Ta4Te5S3 (Cm)

This crystal was modelled from WS2 (P63/mmc) by replacing 62.5% of the S by Te in an ordered pattern, then replacing W by Ta.

Structure relaxed by r2SCAN+rVV10 in our DFT code. Also run on that structure: the hybrid HSE06 (our DFT code) and TASK (VASP). Relaxed separately: rVV10 (our DFT code).

Computing times, on virtual CPUs of a shared AMD EPYC server
Method | k-points | One run
r2SCAN+rVV10 (our DFT code) | 8×5×8 | 2.4 min on 4 CPUs
r2SCAN+rVV10 (VASP) | 8×5×8 | not given
rVV10 (our DFT code) | 8×5×8 | 3.2 min on 4 CPUs
r2SCAN (our DFT code) | 8×5×8 | 2 min on 2 CPUs
TASK (VASP) | 8×5×8 | not given
HSE06 (our DFT code) | 8×5×8 | 4 min on 16 CPUs
One run is the wall time to compute the 12-atom cell from scratch, at fixed geometry with those k-points, plus any analysis of its bands, orbitals and charges, which differs between methods.

The formation energy's elemental references include the S8 molecule. HSE06 tends to make a metal's bands too wide and its moments too large, so a GGA is often nearer to measurement. TASK is a meta-GGA for band gaps, whose exchange depends strongly on the kinetic energy density, with LDA correlation. The density of states is a broadened average over interpolated bands, and can be 20% or more from the value at the Fermi level itself.

The crystal is monoclinic (Cm). Its primitive cell in POSCAR format:
Ta4Te5S3
1.0
1.769 3.064 0
5.2734 -3.0446 -0.3402
4.235 -0.4024 -13.9893
Te S Ta
5 3 4
Direct
0.7991 0.0399 0.4017
0.6988 0.4518 0.6024
0.5672 0.2532 0.8656
0.059 0.7379 0.8821
0.4403 0.7571 0.1194
0.3215 0.5781 0.3569
0.1845 0.9442 0.631
0.9231 0.2275 0.1539
0.6317 0.9965 0.7367
0.133 0.5447 0.7339
0.8707 0.4738 0.2585
0.3711 0.9953 0.2579

Formation energy (eV/atom): r2SCAN+rVV10 gives −0.723, rVV10 gives −0.580
Volume per atom (Å³): r2SCAN+rVV10 gives 24.73, rVV10 gives 25.37
Density of states within 0.4 eV of E_F (states/eV per atom): r2SCAN+rVV10 gives 0.59, HSE06 gives 0.46, rVV10 gives 0.68, TASK gives 0.51

It has no band gap in r2SCAN+rVV10, and the states at the Fermi level are mainly Ta d. It has none in HSE06 either.